ZrMoZn4 (F-43m)

The starting structure is a calculated one from the Alexandria database (agm003204495).

Our DFT code relaxed the cell in r2SCAN, with our DFT code's soft PAW datasets, plane waves to 500 eV, Gaussian smearing of 0.1 eV. A copy was also relaxed with PBEsol (our DFT code).

Computing times, on virtual CPUs of a shared AMD EPYC server
Method | k-points | One run
r2SCAN (our DFT code) | 10×10×10 | 37 s on 1 CPU
PBEsol (our DFT code) | 10×10×10 | 23 s on 1 CPU
revTPSS (VASP) | 10×10×10 | not given
rMS-RPBEl (VASP) | 10×10×10 | not given
HSE06 (our DFT code) | 8×8×8 | 48 s on 6 CPUs
HSE12 (our DFT code) | 8×8×8 | 47 s on 6 CPUs
PBEsol+DMFT (w2dynamics) | 14×14×14 | not given
One run is the wall time to compute the 6-atom cell from scratch, at fixed geometry with those k-points, plus any analysis of its bands, orbitals and charges, which differs between methods. DMFT's k-points and times are for primitive cells, which can have fewer atoms, and one run covers its bands and all the iterations of its loop.

The plasma energy is the unscreened one, from the bands' slopes on the Fermi surface, which was sampled on a fine grid of its own, and not on the k-mesh. It is not the plasmon's energy, which is shifted by transitions between bands. Among metals that have been measured, Drude fits to optical data mostly come within 10% of such values for simple and noble metals. They are up to about 40% lower for transition metals and their compounds, and lower still for strongly correlated ones. The resistivity is only the part that phonons cause in a perfect, ordered crystal, by the Boltzmann equation with harmonic phonons and no thermal expansion. In tests, half of 74 compounds measured 1.1 to 2 times r2SCAN's value, or 1.2 to 2.1 times PBEsol's, in part from their defects. A quarter measured more, carbides often several times as much, and a few about a third less than was computed.

The crystal is cubic (F-43m). Its primitive cell in POSCAR format:
ZrMoZn4
1.0
0 3.5517 3.5517
3.5517 0 3.5517
3.5517 3.5517 0
Zn Zr Mo
4 1 1
Direct
0.3758 0.8727 0.3758
0.3758 0.3758 0.8727
0.3758 0.3758 0.3758
0.8727 0.3758 0.3758
0 0 0
0.75 0.75 0.75

Property | r2SCAN | PBEsol
Formation energy (eV/atom) | −0.229 | −0.207
Volume per atom (Å³) | 14.93 | 14.64
Resistivity from phonons at 300 K (mean over directions), in μΩ cm | 44.5 | 41.2
Drude plasma energy (mean over directions), in eV | 2.31 | 2.29

It has no band gap in r2SCAN. It has none in HSE06 or HSE12 either. Dynamical mean-field theory (PBEsol+DMFT in w2dynamics; U = 3.2 eV and J = 0.53 eV on Mo d) describes the paramagnet at 600 K. Such results depend on U and J. The paramagnet is a Fermi liquid. It has a mass enhancement of 1.1 and no large unscreened d moment.

At 0 K, r2SCAN finds no imaginary vibration in a supercell of 48 atoms.